Computed properties of Ga7AlAs7P (R3m)

This crystal was derived from Ga7AlAs7Sb (R3m; itself made from GaAs by substitution) by replacing Sb by P.

How was it computed?
Our DFT code relaxed the cell in r2SCAN, with our DFT code's soft PAW datasets, plane waves to 500 eV, Gaussian smearing of 0.02 eV. That geometry also served for the hybrid HSE06 (our DFT code). A copy was also relaxed with PBEsol (our DFT code).

Computing times, on virtual CPUs of a shared AMD EPYC server
Method | k-points | One run
r2SCAN (our DFT code) | 7×7×7 | 2.5 min on 2 CPUs
PBEsol (our DFT code) | 7×7×7 | 1.7 min on 2 CPUs
SCAN+rVV10 (VASP) | 7×7×7 | not given
HSE06 (our DFT code) | 4×4×4 | 2.3 min on 6 CPUs
r2SCANh+SOC (our DFT code) | 4×4×4 | 6.3 min on 16 CPUs
One run is the wall time to compute the 16-atom cell from scratch, at fixed geometry with those k-points, plus any analysis of its bands, orbitals and charges, which differs between methods.

The formation energy's elemental references include orthorhombic P.

What does the calculation predict?
Property | r2SCAN | HSE06 | PBEsol
Band gap (eV) | 1.17 | 1.59 | 0.64
Formation energy (eV/atom) | −0.483 | n/a | −0.337
Volume per atom (Å³) | 22.44 | n/a | 22.35
Bulk modulus (GPa) | n/a | n/a | 71

In r2SCAN the gap is direct; the valence edge is mainly As p; the conduction edge is mainly Ga s and As s.

What is known of its stability?
At 0 K, r2SCAN finds no imaginary vibration at the zone centre.

Where are the atoms?
The crystal is trigonal (R3m). Its primitive cell in fractional coordinates:
a, b, c = 3.989, 3.989, 26.153 Å; α, β, γ = 94.37°, 94.37°, 60°
Al 0.4998 0.4998 0.4994
Ga 0.001 0.001 0.003
Ga 0.374 0.374 0.122
Ga 0.7493 0.7493 0.2478
Ga 0.1245 0.1245 0.3736
Ga 0.8752 0.8752 0.6257
Ga 0.2505 0.2505 0.7514
Ga 0.6257 0.6257 0.8771
As 0.4054 0.4054 0.2162
As 0.7806 0.7806 0.3419
As 0.156 0.156 0.4679
As 0.5313 0.5313 0.5938
As 0.9066 0.9066 0.7198
As 0.2818 0.2818 0.8455
As 0.6571 0.6571 0.9712
P 0.0312 0.0312 0.0937